Relaxed structures: TaPt2

Films of TaPt2 with (001) faces were cut to different thicknesses. Each has the bulk's composition, and bare surfaces. Indices refer to the conventional cell of the ordered crystal (Pnma). On the hexagonal axes of the simpler crystal in which Ta and Pt aren't told apart, (001) is of the type {11-20}. The in-plane lattice was held at the bulk's, and all atoms relaxed.

TaPt2 (Pnma), relaxed in PBEsol:
{"group": "Pnma", "cell": {"a": 4.911, "b": 4.494, "c": 8.505}, "sites": [["Pt", "4c", 0.1582, 0.25, 0.1733], ["Pt", "4c", 0.1668, 0.25, 0.5144], ["Ta", "4c", 0.1703, 0.25, 0.8506]]}

TaPt2 (Pnma), relaxed in r2SCAN+D3(BJ):
{"group": "Pnma", "cell": {"a": 4.921, "b": 4.498, "c": 8.5}, "sites": [["Pt", "4c", 0.1561, 0.25, 0.1738], ["Pt", "4c", 0.1666, 0.25, 0.5153], ["Ta", "4c", 0.1707, 0.25, 0.8515]]}

The (001) surface of TaPt2 (Pnma), 4.3 Å film, relaxed in r2SCAN:
6
Lattice="4.947 0 0 0 4.5146 0 0 0 15.9476" pbc="T T F"
Pt 4.347 3.386 6.487
Ta 0.693 1.129 6.946
Pt 3.189 1.129 7.894
Pt 1.758 3.386 8.054
Ta 4.254 3.386 9.001
Pt 0.6 1.129 9.46

The (001) surface of TaPt2 (Pnma), 4.3 Å film, relaxed in PBEsol:
6
Lattice="4.911 0 0 0 4.4942 0 0 0 15.9476" pbc="T T F"
Pt 4.286 3.371 6.502
Ta 0.681 1.124 6.929
Pt 3.168 1.124 7.921
Pt 1.743 3.371 8.026
Ta 4.23 3.371 9.019
Pt 0.625 1.124 9.445

The (001) surface of TaPt2 (Pnma), 4.3 Å film, relaxed in r2SCAN+D3(BJ):
6
Lattice="4.9209 0 0 0 4.4984 0 0 0 15.9476" pbc="T T F"
Pt 4.309 3.374 6.484
Ta 0.687 1.125 6.936
Pt 3.175 1.125 7.907
Pt 1.746 3.374 8.041
Ta 4.234 3.374 9.012
Pt 0.612 1.125 9.464

The (001) surface of TaPt2 (Pnma), 8.5 Å film, relaxed in r2SCAN:
12
Lattice="4.947 0 0 0 4.5146 0 0 0 20.2035" pbc="T T F"
Pt 4.355 3.386 6.51
Ta 0.681 1.129 6.87
Pt 3.227 1.129 7.856
Pt 1.704 3.386 8.103
Ta 4.115 3.386 9.175
Pt 0.759 1.129 9.437
Pt 3.233 1.129 10.766
Ta 1.641 3.386 11.028
Pt 4.177 3.386 12.1
Pt 0.754 1.129 12.347
Ta 3.155 1.129 13.334
Pt 1.881 3.386 13.693

The (001) surface of TaPt2 (Pnma), 8.5 Å film, relaxed in PBEsol:
12
Lattice="4.911 0 0 0 4.4942 0 0 0 20.2035" pbc="T T F"
Pt 4.295 3.371 6.535
Ta 0.677 1.124 6.865
Pt 3.208 1.124 7.88
Pt 1.689 3.371 8.093
Ta 4.089 3.371 9.194
Pt 0.776 1.124 9.439
Pt 3.231 1.124 10.765
Ta 1.634 3.371 11.009
Pt 4.144 3.371 12.111
Pt 0.752 1.124 12.324
Ta 3.133 1.124 13.339
Pt 1.839 3.371 13.668

The (001) surface of TaPt2 (Pnma), 8.5 Å film, relaxed in r2SCAN+D3(BJ):
12
Lattice="4.9209 0 0 0 4.4984 0 0 0 20.2035" pbc="T T F"
Pt 4.321 3.374 6.508
Ta 0.681 1.125 6.862
Pt 3.214 1.125 7.866
Pt 1.693 3.374 8.099
Ta 4.093 3.374 9.182
Pt 0.76 1.125 9.436
Pt 3.221 1.125 10.767
Ta 1.633 3.374 11.021
Pt 4.153 3.374 12.105
Pt 0.754 1.125 12.338
Ta 3.142 1.125 13.342
Pt 1.86 3.374 13.695

The (001) surface of TaPt2 (Pnma), 12.8 Å film, relaxed in r2SCAN:
18
Lattice="4.947 0 0 0 4.5146 0 0 0 24.4595" pbc="T T F"
Pt 4.337 3.386 6.509
Ta 0.663 1.129 6.87
Pt 3.211 1.129 7.846
Pt 1.683 3.386 8.085
Ta 4.097 3.386 9.176
Pt 0.77 1.129 9.454
Pt 3.236 1.129 10.761
Ta 1.636 3.386 10.968
Pt 4.129 3.386 12.091
Pt 0.818 1.129 12.368
Ta 3.311 1.129 13.492
Pt 1.711 3.386 13.698
Pt 4.177 3.386 15.006
Ta 0.85 1.129 15.283
Pt 3.264 1.129 16.374
Pt 1.736 3.386 16.613
Ta 4.284 3.386 17.589
Pt 0.61 1.129 17.951

The (001) surface of TaPt2 (Pnma), 12.8 Å film, relaxed in PBEsol:
18
Lattice="4.911 0 0 0 4.4942 0 0 0 24.4595" pbc="T T F"
Pt 4.276 3.371 6.543
Ta 0.656 1.124 6.873
Pt 3.188 1.124 7.877
Pt 1.666 3.371 8.086
Ta 4.069 3.371 9.204
Pt 0.78 1.124 9.461
Pt 3.23 1.124 10.769
Ta 1.626 3.371 10.96
Pt 4.097 3.371 12.105
Pt 0.814 1.124 12.355
Ta 3.285 1.124 13.499
Pt 1.681 3.371 13.69
Pt 4.131 3.371 14.999
Ta 0.842 1.124 15.256
Pt 3.245 1.124 16.373
Pt 1.723 3.371 16.583
Ta 4.255 3.371 17.587
Pt 0.635 1.124 17.916

The (001) surface of TaPt2 (Pnma), 12.8 Å film, relaxed in r2SCAN+D3(BJ):
18
Lattice="4.9209 0 0 0 4.4984 0 0 0 24.4595" pbc="T T F"
Pt 4.305 3.374 6.515
Ta 0.664 1.125 6.87
Pt 3.199 1.125 7.863
Pt 1.673 3.374 8.09
Ta 4.076 3.374 9.19
Pt 0.771 1.125 9.46
Pt 3.224 1.125 10.767
Ta 1.627 3.374 10.967
Pt 4.107 3.374 12.097
Pt 0.814 1.125 12.363
Ta 3.294 1.125 13.492
Pt 1.697 3.374 13.693
Pt 4.15 3.374 15
Ta 0.845 1.125 15.269
Pt 3.247 1.125 16.369
Pt 1.722 3.374 16.596
Ta 4.257 3.374 17.59
Pt 0.616 1.125 17.944

The (001) surface of TaPt2 (Pnma), 17.0 Å film, relaxed in r2SCAN:
24
Lattice="4.947 0 0 0 4.5146 0 0 0 28.7154" pbc="T T F"
Pt 4.345 3.386 6.499
Ta 0.671 1.129 6.862
Pt 3.219 1.129 7.838
Pt 1.691 3.386 8.079
Ta 4.102 3.386 9.168
Pt 0.774 1.129 9.442
Pt 3.237 1.129 10.752
Ta 1.644 3.386 10.965
Pt 4.137 3.386 12.079
Pt 0.83 1.129 12.354
Ta 3.323 1.129 13.482
Pt 1.709 3.386 13.71
Pt 4.182 3.386 15.006
Ta 0.85 1.129 15.233
Pt 3.304 1.129 16.361
Pt 1.664 3.386 16.636
Ta 4.117 3.386 17.751
Pt 0.763 1.129 17.963
Pt 3.247 1.129 19.273
Ta 1.629 3.386 19.548
Pt 4.164 3.386 20.637
Pt 0.745 1.129 20.878
Ta 3.145 1.129 21.854
Pt 1.872 3.386 22.217

The (001) surface of TaPt2 (Pnma), 17.0 Å film, relaxed in PBEsol:
24
Lattice="4.911 0 0 0 4.4942 0 0 0 28.7154" pbc="T T F"
Pt 4.285 3.371 6.542
Ta 0.666 1.124 6.873
Pt 3.197 1.124 7.877
Pt 1.675 3.371 8.089
Ta 4.076 3.371 9.204
Pt 0.785 1.124 9.458
Pt 3.233 1.124 10.769
Ta 1.635 3.371 10.964
Pt 4.107 3.371 12.102
Pt 0.828 1.124 12.348
Ta 3.298 1.124 13.498
Pt 1.681 3.371 13.708
Pt 4.137 3.371 15.007
Ta 0.843 1.124 15.217
Pt 3.284 1.124 16.367
Pt 1.652 3.371 16.613
Ta 4.091 3.371 17.751
Pt 0.777 1.124 17.946
Pt 3.24 1.124 19.257
Ta 1.621 3.371 19.511
Pt 4.13 3.371 20.627
Pt 0.742 1.124 20.838
Ta 3.122 1.124 21.842
Pt 1.83 3.371 22.173

The (001) surface of TaPt2 (Pnma), 17.0 Å film, relaxed in r2SCAN+D3(BJ):
24
Lattice="4.9209 0 0 0 4.4984 0 0 0 28.7154" pbc="T T F"
Pt 4.313 3.374 6.514
Ta 0.672 1.125 6.87
Pt 3.207 1.125 7.864
Pt 1.68 3.374 8.093
Ta 4.082 3.374 9.191
Pt 0.774 1.125 9.457
Pt 3.225 1.125 10.766
Ta 1.635 3.374 10.972
Pt 4.114 3.374 12.094
Pt 0.826 1.125 12.356
Ta 3.304 1.125 13.491
Pt 1.693 3.374 13.712
Pt 4.153 3.374 15.004
Ta 0.844 1.125 15.225
Pt 3.286 1.125 16.359
Pt 1.654 3.374 16.622
Ta 4.095 3.374 17.743
Pt 0.765 1.125 17.95
Pt 3.234 1.125 19.258
Ta 1.621 3.374 19.525
Pt 4.141 3.374 20.622
Pt 0.746 1.125 20.852
Ta 3.133 1.125 21.845
Pt 1.852 3.374 22.201
